Relaxed structures: CeIr2

In CeIr2, one Ir atom in 16 was replaced by Fe, Ag or Pt. All runs used one cell of 24 atoms, in which the atoms and the lattice relaxed.

CeIr2 (Fd-3m), relaxed in PBE (VASP):
{"group": "Fd-3m", "origin": 2, "cell": {"a": 7.622}, "sites": [["Ce", "8a", 0.125, 0.125, 0.125], ["Ir", "16d", 0, 0, 0.5]]}

Fe substituting for Ir in CeIr2 (Fd-3m), 1 in 16, spin-polarized, relaxed in PBE (VASP):
{"group": "R-3m", "cell": {"a": 10.843, "c": 12.952}, "sites": [["Ce", "6c", 0, 0, 0.1255], ["Ce", "18h", 0.0045, 0.5023, 0.8753], ["Fe", "3b", 0, 0, 0.5], ["Ir", "9d", 0, 0.5, 0.5], ["Ir", "18f", 0, 0.2494, 0], ["Ir", "18h", 0.0835, 0.1669, 0.6602]]}
